Relaxed structures: Co

The outermost plane of Co on both faces of a (110) film of Co was replaced by Fe, Ni or Pd. The film has 7 atoms in its cell. They relaxed, at the in-plane lattice that an earlier step gave it.

A (110) film of Co, about 9 Å thick, spin-polarized, relaxed in PBEsol (VASP):
7
Lattice="2.4468 0 0 0 3.4603 0 0 0 20.3442" pbc="T T F"
Co 1.223 1.73 6.611
Co 0 0 7.674
Co 1.223 1.73 8.94
Co 0 0 10.172
Co 1.223 1.73 11.404
Co 0 0 12.671
Co 1.223 1.73 13.733

A (110) film of Co, about 9 Å thick, with Fe for the outermost Co, spin-polarized, relaxed in PBEsol (VASP):
7
Lattice="2.4468 0 0 0 3.4603 0 0 0 20.1218" pbc="T T F"
Fe 1.223 1.73 6.437
Co 0 0 7.593
Co 1.223 1.73 8.827
Co 0 0 10.061
Co 1.223 1.73 11.295
Co 0 0 12.529
Fe 1.223 1.73 13.685

A (110) film of Co, about 9 Å thick, with Ni for the outermost Co, spin-polarized, relaxed in PBEsol (VASP):
7
Lattice="2.4468 0 0 0 3.4603 0 0 0 20.1218" pbc="T T F"
Ni 1.223 1.73 6.469
Co 0 0 7.605
Co 1.223 1.73 8.83
Co 0 0 10.061
Co 1.223 1.73 11.292
Co 0 0 12.517
Ni 1.223 1.73 13.653

A (110) film of Co, about 9 Å thick, with Pd for the outermost Co, spin-polarized, relaxed in PBEsol (VASP):
7
Lattice="2.4468 0 0 0 3.4603 0 0 0 20.1218" pbc="T T F"
Pd 1.223 1.73 6.236
Co 0 0 7.666
Co 1.223 1.73 8.816
Co 0 0 10.061
Co 1.223 1.73 11.305
Co 0 0 12.456
Pd 1.223 1.73 13.886
